Relaxed structures: Mg2Zn2STe3

In Mg2Zn2STe3, a fraction x of the Te atoms was replaced by Se. Every composition used one cell of 8 atoms with 3 of these sites, and the atoms and the lattice relaxed.

Mg2Zn2STe3 (Pmm2), relaxed in TPSS (VASP):
{"group": "Pmm2", "cell": {"a": 4.316, "b": 8.738, "c": 6.115}, "sites": [["Mg", "2h", 0.5, 0.2244, 0.5199], ["S", "1c", 0.5, 0, 0.7632], ["Te", "1d", 0.5, 0.5, 0.7555], ["Te", "2g", 0, 0.2396, 0.2332], ["Zn", "1a", 0, 0, 0.9667], ["Zn", "1b", 0, 0.5, 0.0085]]}

Mg2Zn2STe3 (Pmm2), relaxed in PBEsol+D3(BJ) (SIESTA):
{"group": "Pmm2", "cell": {"a": 4.246, "b": 8.655, "c": 6.022}, "sites": [["Mg", "2h", 0.5, 0.2245, 0.5202], ["S", "1c", 0.5, 0, 0.7668], ["Te", "1d", 0.5, 0.5, 0.7524], ["Te", "2g", 0, 0.2391, 0.2333], ["Zn", "1a", 0, 0, 0.9637], ["Zn", "1b", 0, 0.5, 0.0101]]}

Mg2Zn2STe2Se (Pm), relaxed in r2SCAN (our DFT code):
{"group": "Pm", "cell": {"a": 5.957, "b": 4.213, "c": 8.499, "beta": 90.1}, "sites": [["Mg", "1b", 0.4686, 0.5, 0.7753], ["Mg", "1b", 0.5146, 0.5, 0.2263], ["S", "1b", 0.2362, 0.5, 0.0117], ["Se", "1a", 0.7647, 0, 0.2372], ["Te", "1a", 0.7654, 0, 0.7602], ["Te", "1b", 0.242, 0.5, 0.4911], ["Zn", "1a", 0.0281, 0, 0.0122], ["Zn", "1a", 0.9804, 0, 0.486]]}

Mg2Zn2STe2Se (Pm), relaxed in PBEsol (our DFT code):
{"group": "Pm", "cell": {"a": 5.939, "b": 4.183, "c": 8.449, "beta": 90.09}, "sites": [["Mg", "1b", 0.4679, 0.5, 0.7758], ["Mg", "1b", 0.5147, 0.5, 0.2259], ["S", "1b", 0.2333, 0.5, 0.0122], ["Se", "1a", 0.7667, 0, 0.2371], ["Te", "1a", 0.7671, 0, 0.76], ["Te", "1b", 0.2412, 0.5, 0.4911], ["Zn", "1a", 0.0288, 0, 0.0119], ["Zn", "1a", 0.9802, 0, 0.4861]]}

Mg2Zn2STe2Se (Pm), relaxed in TPSS (VASP):
{"group": "Pm", "cell": {"a": 5.984, "b": 4.24, "c": 8.553, "beta": 90.1}, "sites": [["Mg", "1b", 0.468, 0.5, 0.7759], ["Mg", "1b", 0.5147, 0.5, 0.2257], ["S", "1b", 0.2368, 0.5, 0.0118], ["Se", "1a", 0.7639, 0, 0.2371], ["Te", "1a", 0.7652, 0, 0.7602], ["Te", "1b", 0.2426, 0.5, 0.4913], ["Zn", "1a", 0.0278, 0, 0.0116], ["Zn", "1a", 0.981, 0, 0.4865]]}

Mg2Zn2STe2Se (Pm), relaxed in PBEsol+D3(BJ) (SIESTA):
{"group": "Pm", "cell": {"a": 5.901, "b": 4.183, "c": 8.454, "beta": 90.0}, "sites": [["Mg", "1b", 0.4849, 0.5, 0.2248], ["Mg", "1b", 0.533, 0.5, 0.7754], ["S", "1b", 0.7667, 0.5, 0.0126], ["Se", "1a", 0.2362, 0, 0.2369], ["Te", "1a", 0.2344, 0, 0.761], ["Te", "1b", 0.7546, 0.5, 0.4904], ["Zn", "1a", 0.0206, 0, 0.486], ["Zn", "1a", 0.9696, 0, 0.0129]]}

Mg2Zn2STeSe2 (Pmm2), relaxed in PBEsol (our DFT code):
{"group": "Pmm2", "cell": {"a": 4.117, "b": 8.245, "c": 5.834}, "sites": [["Mg", "2h", 0.5, 0.2259, 0.496], ["S", "1c", 0.5, 0, 0.7672], ["Se", "2g", 0, 0.2375, 0.2352], ["Te", "1d", 0.5, 0.5, 0.7623], ["Zn", "1a", 0, 0, 0.9772], ["Zn", "1b", 0, 0.5, 0.031]]}

Mg2Zn2SSe3 (Pmm2), relaxed in r2SCAN (our DFT code):
{"group": "Pmm2", "cell": {"a": 4.04, "b": 8.121, "c": 5.754}, "sites": [["Mg", "2h", 0.5, 0.2411, 0.5073], ["S", "1c", 0.5, 0, 0.7626], ["Se", "1d", 0.5, 0.5, 0.7606], ["Se", "2g", 0, 0.2452, 0.2365], ["Zn", "1a", 0, 0, 0.9842], ["Zn", "1b", 0, 0.5, 0.0049]]}

Mg2Zn2SSe3 (Pmm2), relaxed in PBEsol (our DFT code):
{"group": "Pmm2", "cell": {"a": 4.018, "b": 8.087, "c": 5.743}, "sites": [["Mg", "2h", 0.5, 0.2408, 0.5076], ["S", "1c", 0.5, 0, 0.7648], ["Se", "1d", 0.5, 0.5, 0.7621], ["Se", "2g", 0, 0.2451, 0.2345], ["Zn", "1a", 0, 0, 0.9837], ["Zn", "1b", 0, 0.5, 0.0052]]}

Mg2Zn2SSe3 (Pmm2), relaxed in TPSS (VASP):
{"group": "Pmm2", "cell": {"a": 4.07, "b": 8.18, "c": 5.785}, "sites": [["Mg", "2h", 0.5, 0.2407, 0.5075], ["S", "1c", 0.5, 0, 0.7617], ["Se", "1d", 0.5, 0.5, 0.7597], ["Se", "2g", 0, 0.2451, 0.2372], ["Zn", "1a", 0, 0, 0.9841], ["Zn", "1b", 0, 0.5, 0.005]]}

Mg2Zn2SSe3 (Pmm2), relaxed in PBEsol+D3(BJ) (SIESTA):
{"group": "Pmm2", "cell": {"a": 4.017, "b": 8.088, "c": 5.733}, "sites": [["Mg", "2h", 0.5, 0.2404, 0.5076], ["S", "1c", 0.5, 0, 0.7639], ["Se", "1d", 0.5, 0.5, 0.7591], ["Se", "2g", 0, 0.2448, 0.2366], ["Zn", "1a", 0, 0, 0.9831], ["Zn", "1b", 0, 0.5, 0.0053]]}
